Relaxed structures: Ba2LaRuO6

In Ba2LaRuO6, every La atom was replaced by Nd or Lu. Each began in the structure of Ba2LaRuO6, and the atoms and the lattice relaxed within its symmetry.

Ba2LaRuO6 (R-3), spin-polarized, relaxed in HSE06 (VASP):
{"group": "R-3", "cell": {"a": 6.06, "c": 14.638}, "sites": [["Ba", "6c", 0, 0, 0.252], ["La", "3a", 0, 0, 0], ["O", "18f", 0.0338, 0.4721, 0.2433], ["Ru", "3b", 0, 0, 0.5]]}

Ba2LaRuO6 (R-3), spin-polarized, relaxed in optPBE-vdW (VASP):
{"group": "R-3", "cell": {"a": 6.133, "c": 14.756}, "sites": [["Ba", "6c", 0, 0, 0.2522], ["La", "3a", 0, 0, 0], ["O", "18f", 0.0326, 0.4676, 0.2439], ["Ru", "3b", 0, 0, 0.5]]}

Ba2LuRuO6 (Fm-3m), spin-polarized, relaxed in HSE06 (VASP):
{"group": "Fm-3m", "cell": {"a": 8.281}, "sites": [["Ba", "8c", 0.25, 0.25, 0.25], ["Lu", "4a", 0, 0, 0], ["O", "24e", 0, 0, 0.2649], ["Ru", "4b", 0, 0, 0.5]]}

Ba2LuRuO6 (Fm-3m), spin-polarized, relaxed in r2SCAN (VASP):
{"group": "Fm-3m", "cell": {"a": 8.294}, "sites": [["Ba", "8c", 0.25, 0.25, 0.25], ["Lu", "4a", 0, 0, 0], ["O", "24e", 0, 0, 0.2634], ["Ru", "4b", 0, 0, 0.5]]}

Ba2LuRuO6 (Fm-3m), spin-polarized, relaxed in optPBE-vdW (VASP):
{"group": "Fm-3m", "cell": {"a": 8.359}, "sites": [["Ba", "8c", 0.25, 0.25, 0.25], ["Lu", "4a", 0, 0, 0], ["O", "24e", 0, 0, 0.2629], ["Ru", "4b", 0, 0, 0.5]]}
